Relaxed structures: Pt5PdZn4

In Pt5PdZn4, every Pd atom was replaced by Fe or Cu. Each began in the structure of Pt5PdZn4, and the atoms and the lattice relaxed within its symmetry.

Pt5CuZn4 (P4/mmm), relaxed in PBEsol (VASP):
{"group": "P4/mmm", "cell": {"a": 2.835, "c": 17.209}, "sites": [["Cu", "1a", 0, 0, 0], ["Pt", "1d", 0.5, 0.5, 0.5], ["Pt", "2h", 0.5, 0.5, 0.0979], ["Pt", "2h", 0.5, 0.5, 0.2983], ["Zn", "2g", 0, 0, 0.1966], ["Zn", "2g", 0, 0, 0.3989]]}
